Crystal record: ZnCd5Se2Te4 (P3m1)

This crystal was modelled from MgCd5Se2Te4 (P3m1; itself made from CdTe by substitution) by replacing Mg by Zn.

How was it computed?
Our DFT code relaxed the cell in r2SCAN, with our DFT code's soft PAW datasets, plane waves to 500 eV, Gaussian smearing of 0.02 eV. That geometry also served for the hybrid HSE06 (VASP).

Computing times, on virtual CPUs of a shared AMD EPYC server
Method | k-points | One run
r2SCAN (our DFT code) | 7×7×1 | 74 s on 1 CPU
r2SCAN+D4 (our DFT code) | 7×7×1 | 50 s on 1 CPU
TM (VASP) | 7×7×1 | not given
HSE06 (VASP) | 4×4×1 | not given
LC-ωPBE (our DFT code) | 4×4×1 | 3.5 min on 2 CPUs
One run is the wall time to compute the 12-atom cell from scratch, at fixed geometry with those k-points, plus any analysis of its bands, orbitals and charges, which differs between methods.

Spin-orbit coupling is left out of the properties listed below, though the crystal holds Te. For the thermal conductivity, force constants were fitted to randomly displaced supercells, with k-meshes of their own, for the phonons' Boltzmann equation with three-phonon, four-phonon and isotope scattering. The crystal is perfect, ordered and at its 0 K volume, and conduction and scattering by electrons are left out. With r2SCAN or PBEsol, half of about 90 measured crystals came within a fifth and nine in ten within a factor of 2, not counting the softest and most anharmonic, for which no value is given. A random alloy can conduct several times less than an ordered one, and tens of times less if its masses differ widely. A learned potential lacks long-range dipole forces, and is typically 10 to 25% from DFT.

Where are the atoms?
data_ZnCd5Se2Te4
_symmetry_space_group_name_H-M 'P3m1'
_symmetry_Int_Tables_number 156
_cell_length_a 4.478
_cell_length_b 4.478
_cell_length_c 22.073
_cell_angle_alpha 90
_cell_angle_beta 90
_cell_angle_gamma 120
loop_
_atom_site_label
_atom_site_fract_x
_atom_site_fract_y
_atom_site_fract_z
Zn1 0.3333 0.6667 0.5057
Se1 0 0 0.7948
Se2 0.3333 0.6667 0.9509
Cd1 0 0 0.9866
Cd2 0.3333 0.6667 0.1638
Cd3 0 0 0.3407
Cd4 0 0 0.6746
Cd5 0.3333 0.6667 0.8303
Te1 0 0 0.1153
Te2 0.3333 0.6667 0.2919
Te3 0 0 0.4691
Te4 0.3333 0.6667 0.6262

What does the calculation predict?
Property | r2SCAN | HSE06
Band gap (eV) | 0.75 | 1.14
Formation energy (eV/atom) | −0.610 | n/a
Volume per atom (Å³) | 31.94 | n/a
Mean lattice thermal conductivity at 300 K (W/(m K)) | 3.83 | n/a

In r2SCAN the gap is direct; the valence edge is mainly Te p. LC-ωPBE typically makes a semiconductor's gap 4.5 eV too wide. The hybrid LC-ωPBE in our DFT code disagrees on the band gap, giving 5.53 eV. Local-orbital PBEsol+D3 in the program GPAW disagrees on the band gap, giving 0.23 eV.

What is known of its stability?
At 0 K, r2SCAN finds no imaginary vibration at the zone centre.